Crystal record: TaMoSi (Cmcm)

TaMoSi was built from TaCoSi (Cmcm) by replacing Co by Mo.

How was it computed?
The DFT code relaxed the cell in r2SCAN, with the DFT code's soft PAW datasets, plane waves to 500 eV, Gaussian smearing of 0.1 eV. A copy was also relaxed with PBEsol.

Computing times, on virtual CPUs of a shared AMD EPYC server
Method | k-points | One run
r2SCAN | 12×12×8 | 66 s on 1 CPU
PBEsol | 12×12×8 | 52 s on 1 CPU
r2SCAN+rVV10 | 12×12×8 | 56 s on 1 CPU
HSE06 | 10×10×7 | 28 s on 8 CPUs
HSEsol+SOC | 10×10×7 | 1.8 min on 16 CPUs
One run is the wall time to compute the 6-atom cell from scratch, at fixed geometry with those k-points, plus any analysis of its bands, orbitals and charges, which differs between methods.

The plasma energy is the unscreened one, from the bands' slopes on the Fermi surface, which was sampled on a fine grid of its own, and not on the k-mesh. It is not the plasmon's energy, which is shifted by transitions between bands. Among metals that have been measured, Drude fits to optical data mostly come within 10% of such values for simple and noble metals. They are up to about 40% lower for transition metals and their compounds, and lower still for strongly correlated ones. The mean over directions is a root mean square. Spin-orbit coupling can matter with Ta: in tests on metals with 5d elements, it lowered the plasma energy by 5% typically and 17% at most. The product ρλ of resistivity and mean free path follows from the Fermi surface alone, which was sampled on a fine grid of its own, and not on the k-mesh. It assumes one mean free path λ for all electrons, and gives neither ρ nor λ by itself. The smaller it is, the less resistivity a thin film's or wire's surfaces add. As a guide to real films it is rough: among metals that have been measured, fits to resistivity against thickness match it for some, and are larger for most, at times tenfold. The mean over directions is a harmonic one. Spin-orbit coupling can matter with Ta: in tests on W and Pt, it raised ρλ by 10 to 25%.

What does the calculation predict?
Property | r2SCAN | PBEsol
Formation energy (eV/atom) | −0.356 | −0.384
Volume per atom (Å³) | 15.62 | 15.42
Drude plasma energy (mean over directions), in eV | 4.61 | 4.37
Resistivity times mean free path, ρλ (mean over directions), in 10⁻¹⁶ Ω m² | 12.9 | 13.3

It has no band gap in r2SCAN, and the states at the Fermi level are mainly Mo d and Ta d. It has none in HSE06 or HSEsol+SOC either.

What is known of its stability?
At 0 K, PBEsol finds an imaginary vibration in a supercell of 288 atoms, which may only come from too few k-points.

Where are the atoms?
data_TaMoSi
_symmetry_space_group_name_H-M 'Cmcm'
_symmetry_Int_Tables_number 63
_cell_length_a 3.788
_cell_length_b 9.439
_cell_length_c 5.242
_cell_angle_alpha 90
_cell_angle_beta 90
_cell_angle_gamma 90
loop_
_atom_site_label
_atom_site_fract_x
_atom_site_fract_y
_atom_site_fract_z
Si1 0 0.3897 0.25
Mo1 0 0 0
Ta1 0 0.6973 0.25